Fe3Co3Cu4 (P3m1)

Fe3Co3Cu4 was built from Fe3Co3Pd4 (P3m1; itself made from Co by substitution) by replacing Pd by Cu.

Method
The geometry is from r2SCAN (our DFT code, 500 eV cutoff) under symmetry constraints. Values from the hybrid HSE06 (our DFT code) follow a separate relaxation.

Computing times, on virtual CPUs of a shared AMD EPYC server
Method | k-points | One run
r2SCAN (our DFT code) | 14×14×2 | 3 min on 2 CPUs
r2SCAN (VASP) | 14×14×2 | not given
r2SCAN+rVV10 (our DFT code) | 14×14×2 | 2.6 min on 4 CPUs
HSE12s (our DFT code) | 13×13×2 | 2 min on 16 CPUs
HSE06 (our DFT code) | 13×13×2 | 1.9 min on 16 CPUs
One run is the wall time to compute the 10-atom cell from scratch, at fixed geometry with those k-points, plus any analysis of its bands, orbitals and charges, which differs between methods.

A machine-learned potential finds that this structure, once disturbed, distorts and gains at least 6 meV per atom. r2SCAN tends to overstate a metal's moments. HSE06 tends to make a metal's bands too wide and its moments too large, so a GGA is often nearer to measurement. The density of states is a broadened average over interpolated bands, and can be 20% or more from the value at the Fermi level itself. Bulk Fe3Co3Cu4 was computed with parallel spins. At its relaxed geometry under PBEsol, the lower of two antiparallel starts ends within 15 meV per magnetic atom, so the true order is left open. That test may not hold for r2SCAN, which finds much larger moments.

Structure
The crystal is trigonal (P3m1). Its primitive cell in fractional coordinates:
a, b, c = 2.505, 2.505, 20.965 Å; α, β, γ = 90°, 90°, 120°
Fe 0.3333 0.6667 0.2466
Fe 0.6667 0.3333 0.3504
Fe 0.6667 0.3333 0.7536
Co 0.3333 0.6667 0.0439
Co 0.3333 0.6667 0.855
Co 0.6667 0.3333 0.95
Cu 0.6667 0.3333 0.1443
Cu 0.3333 0.6667 0.4524
Cu 0.6667 0.3333 0.5521
Cu 0.3333 0.6667 0.6517

Properties
Property | Method and value
Formation energy (eV/atom) | r2SCAN gives 0.092, HSE06 gives 0.059
Spin moment per atom (μB) | r2SCAN gives 1.35, HSE06 gives 1.49
Volume per atom (Å³) | r2SCAN gives 11.40, HSE06 gives 12.27
Density of states at E_F (states/eV per atom) | r2SCAN gives 0.70, HSE06 gives 0.36

It has no band gap in r2SCAN, and the states at the Fermi level are mainly Co d and Fe d. It has none in HSE12s or HSE06 either.

Stability
At 0 K, the machine-learned potential MACE-MPA-0 finds no imaginary vibration at the zone centre. In r2SCAN it is unstable against its elements.